NbMo5N3 (P3m1)

NbMo5N3 was built from WMo5N3 (P3m1; itself made from Mo2N by substitution) by replacing W by Nb.

Method
The geometry is from r2SCAN (our DFT code, 500 eV cutoff) under symmetry constraints. Values from the hybrid HSE06 (our DFT code), PBEsol (our DFT code) and the machine-learned potential PET-OMAD-S follow a separate relaxation.

Computing times, on virtual CPUs of a shared AMD EPYC server
Method | k-points | One run
r2SCAN (our DFT code) | 13×13×2 | 34 s on 1 CPU
r2SCAN (VASP) | 13×13×2 | not given
PBEsol (our DFT code) | 13×13×2 | 23 s on 1 CPU
r2SCAN+SOC (our DFT code) | 13×13×2 | 1.8 min on 1 CPU
mBEEF (VASP) | 13×13×2 | not given
HSE06 (our DFT code) | 12×12×2 | 54 s on 4 CPUs
HSE12s (our DFT code) | 12×12×2 | 52 s on 4 CPUs
PET-OMAD-S | n/a | under 1 s on 1 CPU
One run is the wall time to compute the 9-atom cell from scratch, at fixed geometry with those k-points, plus any analysis of its bands, orbitals and charges, which differs between methods.

HSE06 tends to make a metal's bands too wide and its moments too large, so a GGA is often nearer to measurement. The density of states is a broadened average over interpolated bands, and can be 20% or more from the value at the Fermi level itself.

Structure
{"space_group": "P3m1 (No. 156)", "abc_angstrom": [2.892, 2.892, 15.162], "angles": [90, 90, 120], "sites": [["N", "1a", 0, 0, 0.0005], ["N", "1c", 0.6667, 0.3333, 0.3286], ["N", "1b", 0.3333, 0.6667, 0.6733], ["Mo", "1a", 0, 0, 0.2397], ["Mo", "1a", 0, 0, 0.7601], ["Mo", "1c", 0.6667, 0.3333, 0.0896], ["Mo", "1b", 0.3333, 0.6667, 0.9114], ["Mo", "1b", 0.3333, 0.6667, 0.4175], ["Nb", "1c", 0.6667, 0.3333, 0.5793]]}

Properties
Property | Method and value
Formation energy (eV/atom) | r2SCAN gives −0.389, HSE06 gives −0.309, PBEsol gives −0.449, PET-OMAD-S gives −0.532
Volume per atom (Å³) | r2SCAN gives 12.20, HSE06 gives 11.97, PBEsol gives 11.99, PET-OMAD-S gives 11.91
Bulk modulus (GPa) | PBEsol gives 315, PET-OMAD-S gives 292
Density of states at E_F (states/eV per atom) | r2SCAN gives 0.52, HSE06 gives 0.35, PBEsol gives 0.55

It has no band gap in r2SCAN, and the states at the Fermi level are mainly Mo d. It has none in HSE06 or HSE12s either.

Stability
At 0 K, PET-OMAD-S finds no imaginary vibration in a supercell of 36 atoms.